Relaxed structures from a DFT study of interstitial Si in BeO (P63mc)

They can include metastable forms and reference structures, such as a clean host or a free molecule. Learned potentials proposed many of the starting structures, and made any amorphous part.

A periodic cell (Be52O52Si), relaxed in HSE06:
105
Lattice="6.7271 6.991 0 -2.6908 9.3213 0 4.0363 2.3303 8.741" pbc="T T T"
Be -0.024 6.196 0.005
Be 1.321 8.547 0.007
Be 4.014 8.559 0.024
Be 4.018 13.179 0.003
O -1.352 8.432 1.535
O 6.627 8.636 1.481
O 0.086 10.962 1.468
O 1.335 3.867 1.643
O 4.043 3.917 1.624
O -0.015 6.169 1.641
O 2.677 6.215 1.644
O 5.387 6.232 1.636
Be -1.353 10.253 1.624
O 2.668 10.855 1.649
O 5.345 10.881 1.633
O 4.008 13.164 1.638
O 1.308 8.544 1.657
O 4.015 8.543 1.668
Be 2.709 3.132 2.15
Be 5.393 7.792 2.146
Be 4.009 14.704 2.149
Be 1.345 5.412 2.174
Be 4.037 5.461 2.165
Be -0.008 7.699 2.166
Be 2.669 7.764 2.179
Be 1.301 10.109 2.15
Be 4.011 10.094 2.178
Be 6.69 10.118 2.162
Be 2.662 12.411 2.167
Be 5.355 12.41 2.176
Si 5.388 16.731 3.493
O 2.76 3.196 3.81
O 1.37 5.374 3.826
O 4.046 5.483 3.821
O 0.08 7.557 3.828
O 2.679 7.766 3.828
O 5.454 7.797 3.838
O 1.227 10.092 3.843
O 3.992 10.08 3.834
O 6.636 10.188 3.813
O 2.643 12.363 3.83
O 5.342 12.41 3.831
O 3.928 14.576 3.823
Be 1.344 3.846 4.368
Be 4.063 3.951 4.353
Be 2.68 6.205 4.354
Be 5.401 6.211 4.368
Be 1.3 8.495 4.379
Be 4.002 8.529 4.366
Be 2.659 10.837 4.373
Be 5.318 10.906 4.362
Be 3.967 13.104 4.373
Be 6.763 13.077 4.371
Be 5.376 15.058 4.478
Be 6.523 8.803 4.604
Be 0.177 11.133 4.598
O 8.056 8.463 4.707
O 4.049 3.924 6.017
O 2.666 6.209 6.002
O 5.37 6.238 6.007
O 1.319 8.532 6.02
O 3.976 8.53 6.009
O 2.711 10.863 6.02
O 5.351 10.896 6.011
O 8.057 10.856 6.032
O 4.013 13.194 6.027
O 6.722 13.174 6.018
O 5.373 15.47 6.053
O 6.505 8.636 6.207
O 0.197 10.964 6.191
Be 8.058 7.84 6.375
Be 4.029 5.469 6.524
Be 2.652 7.755 6.545
Be 4.039 10.084 6.542
Be 2.677 12.422 6.549
Be 5.37 12.425 6.538
Be 2.705 3.157 6.607
Be 5.289 7.764 6.622
Be 1.398 10.073 6.609
Be 6.677 10.15 6.636
Be 8.063 12.412 6.554
Be 6.718 14.738 6.578
Be 4.008 14.774 6.553
O 4.016 5.475 8.155
O 6.705 5.471 8.166
O 2.667 7.762 8.194
O 5.339 7.753 8.247
O 8.06 7.788 8.171
O 4.044 10.076 8.178
O 9.379 10.125 8.21
O 2.674 12.428 8.217
O 5.387 12.418 8.166
O 8.06 12.43 8.205
O 6.712 14.743 8.21
O 8.071 17.049 8.221
O 6.708 10.131 8.257
Be 3.963 3.941 8.641
Be 4.088 13.252 8.624
Be 5.36 6.215 8.737
Be 6.716 8.543 8.719
Be 9.401 8.544 8.702
Be 2.688 10.807 8.688
Be 6.714 13.197 8.736
Be 9.396 13.213 8.727
Be 5.372 15.571 8.701

A periodic cell (Be52O52Si, charge -1, net moment 1 μB), relaxed in HSE06:
105
Lattice="6.7271 6.991 0 -2.6908 9.3213 0 4.0363 2.3303 8.741" pbc="T T T"
Be -0.01 1.538 0.001
Be 5.385 6.203 0.011
Be 1.324 8.541 0.014
Be -0.017 10.875 0.016
Be 1.319 13.219 0.009
Be 4.015 13.218 0.006
O 1.292 3.734 1.429
O -0.163 6.261 1.429
O 2.769 6.263 1.526
Be 1.162 5.341 1.629
O 5.394 6.21 1.643
O -1.341 8.55 1.645
O 6.716 8.516 1.635
O 4.049 8.569 1.627
O 2.678 10.877 1.64
O 5.368 10.883 1.609
O 3.986 13.217 1.641
O 3.991 3.892 1.652
O 1.334 8.531 1.658
O -0.008 10.875 1.656
Be 6.709 10.075 2.14
Be 5.34 12.444 2.141
Be 2.627 3.137 2.183
Be 4.037 5.447 2.189
Be 0.005 7.716 2.182
Be 2.709 7.781 2.179
Be 5.377 7.765 2.167
Be -1.347 10.093 2.179
Be 1.337 10.095 2.18
Be 4.038 10.117 2.167
Be 2.649 12.431 2.172
Be 4.041 14.767 2.18
Si 1.613 5.607 3.467
O 4.252 5.456 3.843
O 5.403 7.768 3.83
O 8.08 7.766 3.833
O 2.838 7.965 3.839
O 6.691 9.996 3.791
O 1.352 10.087 3.825
O 4.08 10.182 3.825
O 2.635 12.428 3.819
O 5.253 12.48 3.789
O 4.089 14.776 3.834
O 2.662 3.055 3.86
O -0.024 7.778 3.863
Be 2.691 10.886 4.347
Be 3.952 13.217 4.344
Be 3.998 3.909 4.362
Be 5.486 6.231 4.377
Be 1.382 8.524 4.361
Be 6.719 8.507 4.354
Be 4.122 8.666 4.367
Be 0.025 10.839 4.373
Be 5.436 10.943 4.359
Be 5.396 15.565 4.375
Be 3.063 6.441 4.45
Be 7.981 10.618 4.551
Be 6.434 13.278 4.565
O 7.41 12.072 4.744
O 4.017 3.868 6.014
O 2.731 6.248 6.035
O 5.383 6.222 6.029
O 1.34 8.546 6.015
O 6.7 8.526 6.018
O 4.054 8.575 6.025
O 2.69 10.882 6
O 5.393 10.909 6.026
O 3.976 13.211 6.005
O 5.35 15.59 6.017
O 6.758 17.813 6.023
O 8.119 10.636 6.186
O 6.519 13.384 6.204
Be 7.984 12.392 6.31
Be 4.012 5.415 6.537
Be 2.67 7.774 6.538
Be 5.372 7.766 6.548
Be 8.066 7.785 6.545
Be 1.365 10.082 6.547
Be 4.045 10.135 6.525
Be 2.666 12.432 6.544
Be 4.038 14.761 6.531
Be 2.734 3.027 6.615
Be 6.706 10.066 6.599
Be 5.311 12.459 6.619
Be 6.682 14.854 6.623
O 3.991 5.4 8.149
O 2.636 7.76 8.15
O 6.742 5.418 8.157
O 5.358 7.759 8.205
O 8.077 7.77 8.179
O 4.021 10.134 8.153
O 6.689 10.106 8.211
O 9.435 10.068 8.245
O 2.68 12.431 8.2
O 5.341 12.419 8.248
O 8.035 12.423 8.163
O 8.081 17.091 8.202
O 6.706 14.806 8.254
Be 5.357 6.125 8.605
Be 3.944 8.584 8.605
Be 6.758 8.569 8.692
Be 2.686 10.883 8.739
Be 8.065 10.891 8.707
Be 6.718 13.207 8.712
Be 9.371 13.189 8.677

A periodic cell (Be52O52Si, charge -2), relaxed in HSE06:
105
Lattice="6.7271 6.991 0 -2.6908 9.3213 0 4.0363 2.3303 8.741" pbc="T T T"
Be 0.068 1.455 0.004
Be 5.378 6.261 0.001
Be 4.036 8.472 0.039
Be 2.776 10.937 0.042
Be 1.261 13.226 0.03
Be 5.445 10.511 0.239
Be 3.775 13.41 0.246
O 0.047 6.228 1.61
O -1.331 8.525 1.646
O 1.375 8.562 1.642
O 0.008 10.878 1.636
O 1.328 3.862 1.65
O 3.98 3.887 1.683
O 2.704 6.203 1.652
O 5.389 6.235 1.657
O 4.038 8.486 1.699
O 6.77 8.489 1.671
O 2.719 10.892 1.688
O 5.408 10.668 1.85
Be 5.305 12.372 1.946
O 3.884 13.309 1.857
Be 2.67 3.11 2.195
Be 1.333 5.416 2.161
Be 4.062 5.429 2.168
Be 2.694 7.746 2.181
Be 0.007 7.751 2.157
Be 5.405 7.755 2.201
Be 4.019 10.043 2.245
Be -1.308 10.068 2.187
Be 1.364 10.129 2.151
Be 6.775 10.031 2.269
Be 2.636 12.437 2.259
Be 4.036 14.81 2.27
O 2.699 3.123 3.843
O 1.354 5.418 3.786
O 4.12 5.406 3.769
O 0.007 7.765 3.783
O 2.706 7.756 3.813
O 5.425 7.76 3.834
O 8.111 7.763 3.84
O 1.351 10.165 3.754
O 5.383 12.414 3.797
O 4.024 10.088 3.865
O 6.779 10.074 3.891
O 2.69 12.415 3.886
O 4.078 14.793 3.894
Be 1.32 8.615 4.241
Be 2.748 6.137 4.251
Be 4.082 8.546 4.328
Be 6.718 13.188 4.331
Be 1.369 3.904 4.419
Be 4.059 3.878 4.388
Be 5.416 6.21 4.392
Be 6.769 8.533 4.399
Be 0.017 10.898 4.371
Be 2.695 10.872 4.388
Be 5.404 10.887 4.35
Be 4.074 13.197 4.358
Be 5.434 15.536 4.419
O 2.897 6.056 5.777
O 1.327 8.788 5.764
O 4.102 8.552 5.923
O 6.695 13.182 5.939
O 4.089 3.842 6.024
O 5.439 6.206 6.03
O 6.763 8.546 6.023
O 9.418 8.6 6.01
O 2.732 10.89 6.029
O 5.415 10.877 6.005
O 8.105 10.899 6.041
O 4.066 13.208 6.024
O 5.428 15.553 6.045
Be 2.652 7.732 6.111
Be 4.1 5.394 6.54
Be 5.41 7.76 6.547
Be 4.073 10.092 6.534
Be 6.772 10.122 6.547
Be 1.354 10.154 6.532
Be 5.427 12.441 6.534
Be 2.699 3.139 6.564
Be 8.11 7.767 6.562
Be 2.741 12.419 6.561
Be 8.169 12.629 6.638
Be 6.953 14.742 6.634
Be 4.1 14.766 6.562
O 8.362 14.15 7.125
O 4.108 5.264 8.208
O 6.699 5.437 8.21
O 5.543 7.769 8.184
O 8.102 7.793 8.222
O 6.751 10.078 8.211
O 9.431 10.098 8.224
O 4.172 10.219 8.175
O 2.753 12.377 8.21
O 5.449 12.485 8.207
O 8.012 17.202 8.201
Si 2.647 7.717 8.348
O 8.068 12.267 8.342
O 6.586 14.846 8.337
Be 5.334 6.206 8.727
Be 6.795 8.547 8.739
Be 4.319 8.698 8.664
Be 2.724 10.81 8.722
Be 5.464 10.956 8.725
Be 4.068 13.209 8.722

A periodic cell (Be52O52Si, charge -3, net moment 1 μB), relaxed in HSE06:
105
Lattice="6.7271 6.991 0 -2.6908 9.3213 0 4.0363 2.3303 8.741" pbc="T T T"
Be 1.322 3.791 0.071
O 1.273 5.328 0.076
Be -0.042 6.187 0.078
O 5.37 6.129 1.485
O 6.778 8.536 1.475
O 3.998 8.59 1.504
O 4.019 3.865 1.615
O -1.376 8.532 1.606
O 1.322 8.537 1.626
O 0.039 10.841 1.591
O 2.686 10.874 1.605
O 5.385 10.866 1.621
O 4.006 13.179 1.624
O 1.37 3.726 1.699
O -0.109 6.25 1.709
Be 1.382 5.422 1.798
O 2.746 6.237 1.767
Be 5.365 7.739 1.843
Be 2.692 7.739 2.141
Be -1.33 10.083 2.108
Be 4.038 10.079 2.136
Be 3.998 14.751 2.13
Be 2.705 3.055 2.192
Be 4.013 5.445 2.158
Be -0.035 7.768 2.182
Be 1.36 10.071 2.155
Be 6.734 10.057 2.172
Be 2.667 12.419 2.152
Be 5.356 12.414 2.196
O 5.587 17.054 3.709
O 2.719 3.06 3.829
O 3.986 5.306 3.83
O 1.331 5.469 3.832
O -0.068 7.762 3.814
O 2.514 7.784 3.781
Si 5.455 7.83 3.829
O 1.4 10.085 3.793
O 4.001 10.134 3.771
O 6.797 10.23 3.766
O 2.685 12.417 3.8
O 5.354 12.408 3.819
O 4.013 14.684 3.796
Be 2.652 6.22 4.289
Be 1.243 8.536 4.349
Be 7.136 8.73 4.349
Be 5.403 10.842 4.341
Be 6.729 13.186 4.318
Be 5.332 15.555 4.318
Be 4.014 3.815 4.371
Be 1.377 3.978 4.371
Be 3.671 8.638 4.398
Be 0.099 10.851 4.374
Be 2.708 10.892 4.385
Be 4.043 13.158 4.353
Be 5.297 5.906 4.464
O 7.518 8.883 5.761
Be 5.082 7.723 5.886
O 3.635 8.594 5.939
O 4.049 3.864 6.01
O 2.684 6.247 5.994
O 1.232 8.509 6.002
O 0.253 10.819 6.003
O 2.724 10.916 5.971
O 5.415 10.896 5.95
O 8.192 11.044 5.984
O 4.047 13.205 5.994
O 6.696 13.224 5.993
O 5.332 15.541 5.965
O 5.319 6.087 6.069
Be 2.665 3.082 6.47
Be 8.254 7.784 6.458
Be 6.671 9.934 6.507
Be 1.498 10.074 6.521
Be 2.713 12.386 6.507
Be 5.387 12.395 6.505
Be 8.074 12.476 6.507
Be 6.652 14.755 6.515
Be 3.972 5.401 6.556
Be 2.544 7.741 6.559
Be 4.012 14.761 6.552
Be 4.423 9.765 6.679
O 5.645 8.698 6.883
O 8.03 7.741 8.082
O 9.41 10.071 8.143
O 4.001 5.413 8.181
O 6.711 5.413 8.187
O 2.653 7.753 8.211
Be 6.495 8.508 8.193
O 6.75 10.176 8.192
O 2.714 12.402 8.151
O 5.38 12.42 8.166
O 8.065 12.477 8.165
O 6.684 14.764 8.177
O 8.102 17.05 8.17
O 4.049 10.07 8.251
Be 4.051 3.857 8.633
Be 9.377 8.495 8.622
Be 8.048 10.899 8.641
Be 2.702 10.849 8.694
Be 5.404 10.865 8.736
Be 4.049 13.182 8.701
Be 6.712 13.208 8.701
Be 9.406 13.199 8.725
Be 8.045 15.522 8.722
Be 5.335 15.554 8.709

A periodic cell (Be52O52Si, charge -4), relaxed in HSE06:
105
Lattice="6.7271 6.991 0 -2.6908 9.3213 0 4.0363 2.3303 8.741" pbc="T T T"
Be 1.367 8.531 0
Be 1.317 3.788 0.079
O 1.274 5.326 0.094
Be -0.042 6.181 0.088
O 5.368 6.12 1.465
O 6.777 8.531 1.467
O 3.984 8.594 1.48
O 4.017 3.866 1.611
O -1.376 8.53 1.607
O 1.32 8.537 1.627
O 0.033 10.84 1.589
O 2.676 10.875 1.595
O 5.386 10.862 1.623
O 4.003 13.172 1.619
O 1.369 3.721 1.705
O -0.11 6.249 1.719
Be 1.387 5.423 1.833
O 2.751 6.242 1.777
Be 5.356 7.744 1.863
Be -1.347 10.081 2.119
Be 3.991 14.753 2.149
Be 2.706 3.055 2.196
Be 4.026 5.458 2.179
Be 2.707 7.749 2.16
Be -0.037 7.77 2.191
Be 6.729 10.04 2.188
Be 1.355 10.074 2.158
Be 4.036 10.074 2.15
Be 2.663 12.419 2.154
Be 5.354 12.406 2.204
O 5.589 17.064 3.709
O 2.722 3.065 3.829
O 3.995 5.301 3.833
O 1.353 5.492 3.825
O -0.066 7.767 3.817
O 2.523 7.811 3.786
Si 5.44 7.813 3.831
O 1.386 10.092 3.791
O 3.953 10.22 3.761
O 6.828 10.259 3.768
O 2.672 12.431 3.797
O 5.377 12.385 3.823
O 4.062 14.6 3.789
Be 2.693 6.249 4.288
Be 1.25 8.541 4.348
Be 5.397 10.8 4.334
Be 6.735 13.188 4.313
Be 5.295 15.561 4.31
Be 4.018 3.83 4.371
Be 1.393 3.995 4.367
Be 5.366 5.938 4.431
Be 3.737 8.694 4.38
Be 7.109 8.739 4.35
Be 0.088 10.854 4.369
Be 2.683 10.915 4.381
Be 4.058 13.126 4.351
Be 5.098 7.706 5.838
O 7.522 8.897 5.765
O 3.615 8.628 5.946
O 4.042 3.862 6.011
O 2.692 6.258 5.999
O 1.221 8.507 6.002
O 0.243 10.815 6
O 2.699 10.934 5.968
O 5.412 10.884 5.956
O 8.203 11.055 5.978
O 4.051 13.188 6
O 6.695 13.219 5.992
O 5.328 15.536 5.967
O 5.326 6.056 6.091
Be 8.246 7.78 6.449
Be 2.662 3.082 6.463
Be 6.644 9.914 6.507
Be 1.492 10.072 6.513
Be 2.704 12.391 6.507
Be 5.385 12.384 6.502
Be 8.083 12.484 6.5
Be 6.647 14.753 6.51
Be 3.982 5.399 6.551
Be 2.548 7.754 6.551
Be 4.005 14.75 6.552
Be 4.429 9.743 6.682
O 5.639 8.669 6.885
O 8.022 7.737 8.076
O 9.404 10.067 8.132
O 3.996 5.412 8.186
O 6.713 5.408 8.197
O 2.655 7.752 8.214
Be 6.488 8.496 8.191
O 6.742 10.168 8.183
O 2.712 12.397 8.153
O 5.379 12.415 8.168
O 8.064 12.478 8.157
O 6.685 14.761 8.176
O 8.103 17.047 8.164
O 4.052 10.064 8.256
Be 4.044 3.854 8.632
Be 9.374 8.493 8.616
Be 8.043 10.896 8.633
Be 2.701 10.844 8.697
Be 4.045 13.178 8.704
Be 6.711 13.205 8.7
Be 9.404 13.196 8.728
Be 8.047 15.521 8.723
Be 5.336 15.552 8.71

A periodic cell (Be52O52Si, charge +4), relaxed in DD-RSH-CAM:
105
Lattice="6.7271 6.991 0 -2.6908 9.3213 0 4.0363 2.3303 8.741" pbc="T T T"
Be 1.353 3.898 0.041
Be 0.003 6.206 0.032
Be 2.667 6.226 0.04
Be 1.317 8.545 0.021
Be 2.691 10.87 0.015
Be 5.388 10.865 0.023
Be 1.356 13.216 0.033
Be 5.291 7.842 1.347
Be -1.241 10.105 1.29
Be 4.106 14.657 1.3
O 3.977 8.581 1.587
O 0.05 10.9 1.585
O 4.05 13.145 1.581
O 1.334 3.862 1.683
O 4.053 3.914 1.683
O -0.014 6.241 1.675
O 2.714 6.218 1.681
O 1.3 8.545 1.674
O 5.404 10.842 1.672
O 2.689 10.876 1.676
O 5.503 6.278 1.753
O 6.738 8.398 1.799
O -1.466 8.618 1.859
Be 2.686 3.116 2.19
Be 1.342 5.442 2.205
Be 2.671 7.764 2.194
Be 1.345 10.088 2.179
Be 4.042 10.108 2.183
Be 2.69 12.434 2.175
Be 5.401 12.42 2.194
Be 4.012 5.43 2.26
Be 0.01 7.756 2.27
Be 6.734 10.119 2.265
Si 6.751 6.991 2.942
O 1.344 5.436 3.847
O 2.712 7.768 3.836
O 4.034 10.088 3.848
O 5.37 12.45 3.835
O 2.678 3.086 3.856
O 4.037 5.428 3.892
O 5.515 7.688 3.93
O 0.01 7.767 3.897
O 1.33 10.101 3.866
O 6.72 10.103 3.89
O 2.698 12.438 3.869
O 7.953 7.704 3.971
O 4.034 14.907 3.954
Be 2.695 10.868 4.231
Be -0.022 10.869 4.33
Be 4.058 13.217 4.347
Be 1.333 3.907 4.38
Be 4.016 3.877 4.351
Be 2.671 6.216 4.384
Be 1.368 8.519 4.378
Be 4.024 8.543 4.363
Be 5.374 10.901 4.38
Be 6.736 13.191 4.389
Be 5.294 6.168 4.562
Be 6.714 8.653 4.569
Be 5.479 15.479 4.569
O 2.688 6.218 6.025
O 1.353 8.538 6.039
O 4.057 8.53 6.005
O 5.382 10.884 6.016
O 8.07 10.878 6.046
O 4.039 13.229 6.016
O 6.727 13.202 6.026
O 4.023 3.876 6.088
O 5.363 6.21 6.12
O 9.4 8.54 6.053
O 6.718 8.565 6.126
O 5.4 15.53 6.121
O 2.673 10.883 6.242
Be 2.65 3.11 6.415
Be 1.299 10.052 6.394
Be 2.717 12.482 6.367
Be 4.132 10.04 6.53
Be 5.404 12.426 6.548
Be 4.005 5.487 6.577
Be 2.714 7.755 6.552
Be 5.373 7.77 6.63
Be 8.037 7.756 6.601
Be 6.711 10.123 6.597
Be 8.069 12.452 6.552
Be 6.734 14.724 6.593
Be 4.038 14.774 6.607
Be 2.726 10.851 8.032
O 4.035 5.436 8.22
O 6.743 5.466 8.229
O 2.717 7.739 8.197
O 8.073 7.778 8.24
O 4.055 10.075 8.181
O 6.691 10.11 8.222
O 5.401 12.423 8.195
O 8.068 12.455 8.201
O 6.719 14.736 8.219
O 5.379 7.767 8.26
Be 4.041 3.923 8.389
O 9.407 10.105 8.371
O 2.707 12.432 8.364
O 8.076 17.073 8.365
Be 9.379 8.519 8.535
Be 7.911 10.973 8.698
Be 4.197 13.297 8.697
Be 8.086 15.35 8.691

A periodic cell (Be52O52Si, charge +3, net moment 1 μB), relaxed in DD-RSH-CAM:
105
Lattice="6.7271 6.991 0 -2.6908 9.3213 0 4.0363 2.3303 8.741" pbc="T T T"
Be -0.004 1.564 0.018
Be 1.352 3.887 0.013
Be 0.023 6.208 0.047
Be 2.694 6.217 0.011
Be -1.344 8.572 0.037
Be 1.38 8.563 0.026
Be 5.407 10.851 0.028
Be 1.336 13.222 0.004
Be 4.032 13.205 0.04
Be 5.351 6.239 0.051
O 2.696 6.215 1.65
O 4.044 8.55 1.644
O -0.019 10.896 1.625
O 2.697 10.882 1.648
O 5.41 10.887 1.642
O 1.353 3.896 1.655
O 4.044 3.888 1.657
O 0.007 6.226 1.665
O 5.38 6.221 1.673
O -1.348 8.554 1.66
O 1.35 8.557 1.654
O 6.727 8.553 1.655
O 4.039 13.208 1.67
Be 1.301 10.117 2.038
Be 4.087 10.104 2.041
Be 2.7 7.754 2.136
Be 2.692 12.451 2.093
Be 2.684 3.126 2.173
Be 1.354 5.442 2.189
Be 4.038 5.443 2.188
Be -0.012 7.772 2.172
Be 5.398 7.769 2.17
Be -1.358 10.11 2.178
Be 6.752 10.103 2.181
Be 5.4 12.441 2.187
Be 4.035 14.771 2.196
O 1.258 10.161 3.737
O 4.13 10.156 3.741
O 2.688 3.126 3.845
O 1.352 5.449 3.848
O 2.696 7.75 3.808
O 0.001 7.784 3.838
O 5.382 7.769 3.838
O 8.05 7.781 3.84
O 6.75 10.109 3.842
O 4.044 5.427 3.85
O 2.698 12.359 3.861
O 5.404 12.451 3.853
O 4.039 14.756 3.852
Be 1.325 8.503 4.237
Be 4.064 8.493 4.244
Si 2.694 10.773 4.293
Be 1.351 3.906 4.372
Be 3.98 3.922 4.397
Be 2.694 6.19 4.361
Be 5.386 6.207 4.378
Be 6.718 8.556 4.372
Be -0.114 10.934 4.366
Be 5.501 10.932 4.368
Be 6.751 13.221 4.375
Be 4.11 13.252 4.401
Be 5.375 15.556 4.375
Be 2.69 9.277 5.73
O 4.048 3.88 6.028
O 2.699 6.189 6.035
O 5.381 6.227 6.03
O 6.707 8.554 6.03
O 9.382 8.567 6.022
O 2.698 10.87 6.037
O 5.423 10.901 6.024
O 8.082 10.883 6.029
O 4.044 13.213 6.031
O 6.743 13.23 6.035
O 5.392 15.549 6.03
O 1.39 8.588 6.068
O 3.992 8.585 6.064
Be 2.68 3.139 6.583
Be 4.056 5.427 6.576
Be 5.437 7.734 6.596
Be 8.03 7.774 6.574
Be 6.775 10.101 6.573
Be 8.067 12.411 6.572
Be 2.699 12.549 6.624
Be 5.406 12.463 6.579
Be 6.673 14.739 6.592
Be 4.043 14.782 6.57
Be 2.696 7.562 6.728
Be 1.11 10.143 6.725
Be 4.273 10.143 6.719
O 4.047 5.438 8.209
O 6.732 5.452 8.203
O 5.38 7.775 8.21
O 8.072 7.777 8.211
O 4.058 10.114 8.245
O 6.732 10.104 8.211
O 9.422 10.102 8.215
O 2.693 12.437 8.21
O 5.391 12.441 8.215
O 8.082 12.434 8.218
O 6.735 14.772 8.213
O 8.058 17.104 8.25
O 2.698 7.757 8.257
Be 8.08 10.872 8.732
Be 4.033 13.233 8.735
Be 6.738 13.213 8.716

A periodic cell (Be52O52Si, charge +2), relaxed in DD-RSH-CAM:
105
Lattice="6.7271 6.991 0 -2.6908 9.3213 0 4.0363 2.3303 8.741" pbc="T T T"
Be -0.007 1.577 0.031
Be 1.353 3.89 0
Be 2.69 6.215 0.003
Be 1.399 8.544 0.038
Be -1.346 8.571 0.031
Be 4.028 13.199 0.049
Be 0.026 6.206 0.056
Be 5.336 6.231 0.082
O 1.359 3.896 1.65
O 1.363 8.536 1.641
O 4.049 8.524 1.6
O -0.035 10.911 1.603
O 2.698 10.87 1.638
O 5.436 10.9 1.587
O 4.045 3.885 1.651
O 0.007 6.21 1.681
O 2.695 6.209 1.651
O 5.367 6.22 1.702
O -1.347 8.552 1.681
O 6.712 8.558 1.671
O 4.042 13.19 1.681
Be 1.262 10.092 1.99
Be 4.134 10.079 1.971
Be 2.706 7.753 2.142
Be 2.692 12.446 2.092
Be 2.686 3.121 2.17
Be 1.356 5.438 2.194
Be 4.033 5.436 2.201
Be -0.005 7.765 2.174
Be 5.387 7.767 2.185
Be -1.365 10.11 2.175
Be 6.753 10.109 2.174
Be 5.403 12.428 2.186
Be 4.035 14.762 2.201
O 1.191 10.105 3.592
O 4.203 10.1 3.576
O 2.69 3.112 3.842
O 1.358 5.445 3.849
O 0.001 7.769 3.843
O 2.701 7.764 3.807
O 5.379 7.76 3.848
O 8.044 7.774 3.842
O 6.757 10.11 3.841
O 2.696 12.317 3.827
O 4.042 5.409 3.856
O 5.401 12.432 3.853
O 4.034 14.734 3.859
Si 2.701 10.656 4.068
Be 1.323 8.513 4.277
Be 4.065 8.511 4.288
Be 1.356 3.899 4.373
Be 3.994 3.886 4.405
Be 2.699 6.199 4.366
Be 5.385 6.2 4.38
Be 6.72 8.552 4.372
Be -0.089 10.907 4.355
Be 5.476 10.907 4.355
Be 4.091 13.213 4.408
Be 6.748 13.213 4.374
Be 5.374 15.542 4.373
Be 2.69 9.555 5.719
O 4.052 3.869 6.032
O 2.702 6.218 6.028
O 5.378 6.236 6.025
O 1.415 8.63 6.032
O 3.972 8.632 6.033
O 6.713 8.557 6.025
O 9.41 8.562 6.03
O 5.391 10.898 6.029
O 8.081 10.888 6.025
O 4.031 13.197 6.038
O 6.744 13.237 6.03
O 5.392 15.549 6.025
Be 2.687 3.132 6.574
Be 4.056 5.431 6.565
Be 2.698 7.67 6.646
Be 5.415 7.764 6.581
Be 8.05 7.778 6.569
Be 6.754 10.105 6.561
O 2.687 10.847 6.572
Be 8.077 12.428 6.559
Be 5.397 12.46 6.569
Be 4.037 14.775 6.561
Be 6.701 14.768 6.573
Be 2.69 12.462 6.671
Be 1.191 10.225 6.817
Be 4.189 10.22 6.805
O 4.047 5.447 8.196
O 6.736 5.462 8.194
O 2.697 7.785 8.222
O 5.379 7.774 8.205
O 8.063 7.779 8.214
O 6.743 10.099 8.197
O 9.429 10.095 8.211
O 5.387 12.436 8.214
O 8.085 12.436 8.204
O 6.734 14.766 8.204
O 4.111 10.088 8.344
O 2.684 12.491 8.285
O 7.997 17.08 8.358
Be 8.088 10.861 8.708
Be 4.02 13.249 8.734
Be 6.735 13.21 8.694
Be 9.453 13.214 8.719
Be 5.375 15.553 8.734

A periodic cell (Be52O52Si, charge +1, net moment 1 μB), relaxed in DD-RSH-CAM:
105
Lattice="6.7271 6.991 0 -2.6908 9.3213 0 4.0363 2.3303 8.741" pbc="T T T"
Be 0.003 1.567 0.021
Be 2.686 6.211 0.001
Be 0.041 6.19 0.074
Be 5.316 6.231 0.088
Be 1.418 8.55 0.054
Be 4.016 13.187 0.051
O 1.351 3.892 1.647
O 4.024 3.904 1.611
O 2.688 6.213 1.643
O 4.047 8.542 1.607
O -0.023 10.91 1.6
O 2.698 10.887 1.587
O 5.426 10.895 1.596
O 0.014 6.21 1.693
O 5.356 6.235 1.705
O -1.34 8.555 1.657
O 1.378 8.56 1.658
O 6.715 8.558 1.666
O 4.058 13.201 1.657
Be 1.303 10.126 2.025
Be 4.093 10.108 2.004
Be 2.707 7.758 2.147
Be 2.687 12.468 2.062
Be 2.686 3.122 2.159
Be 1.355 5.438 2.197
Be 4.027 5.441 2.194
Be 0.003 7.784 2.173
Be 5.38 7.784 2.194
Be -1.354 10.105 2.162
Be 6.743 10.107 2.177
Be 5.399 12.434 2.186
Be 4.045 14.774 2.182
O 1.238 10.168 3.622
O 4.16 10.152 3.599
O 2.685 12.458 3.668
O 2.685 3.125 3.828
O 1.355 5.444 3.847
O 4.037 5.428 3.846
O 2.702 7.735 3.786
O 0.026 7.8 3.844
O 8.054 7.788 3.837
O 6.743 10.118 3.84
O 5.402 12.45 3.843
O 4.043 14.766 3.844
O 5.36 7.795 3.851
Be 1.389 8.583 4.268
Be 4 8.58 4.281
Si 2.712 10.795 4.28
Be -0.055 10.913 4.345
Be 1.353 3.898 4.366
Be 4.024 3.888 4.362
Be 2.7 6.202 4.358
Be 5.38 6.224 4.365
Be 6.713 8.559 4.366
Be 5.439 10.915 4.351
Be 4.056 13.22 4.365
Be 6.749 13.233 4.365
Be 5.387 15.554 4.363
Be 2.692 9.472 5.801
O 4.055 3.859 6.017
O 2.701 6.196 6.028
O 5.378 6.226 6.017
O 9.41 8.547 6.037
O 6.71 8.551 6.024
O 5.394 10.878 6.039
O 8.084 10.876 6.02
O 4.031 13.195 6.021
O 6.741 13.223 6.022
O 5.392 15.545 6.02
O 1.4 8.583 6.086
O 3.988 8.582 6.09
Be 4.034 14.761 6.547
Be 2.698 3.119 6.565
Be 4.063 5.41 6.557
Be 5.4 7.753 6.579
Be 8.043 7.773 6.562
Be 6.759 10.098 6.561
Be 2.696 12.389 6.609
Be 5.387 12.448 6.554
Be 8.073 12.415 6.552
Be 6.708 14.757 6.566
Be 2.7 7.625 6.677
Be 1.165 10.167 6.842
Be 4.216 10.163 6.836
O 2.688 10.716 6.767
O 4.045 5.44 8.194
O 6.73 5.452 8.182
O 2.7 7.769 8.243
O 5.387 7.754 8.211
O 8.048 7.779 8.205
O 6.758 10.098 8.201
O 9.43 10.094 8.21
O 5.385 12.426 8.199
O 8.086 12.431 8.193
O 6.722 14.755 8.196
O 2.687 12.493 8.263
O 4.174 10.054 8.381
O 7.935 17.053 8.387
Be 5.39 6.209 8.738
Be 2.691 10.877 8.68
Be 8.094 10.867 8.713
Be 4.021 13.235 8.724
Be 6.728 13.208 8.692
Be 9.448 13.199 8.733
Be 5.365 15.55 8.718
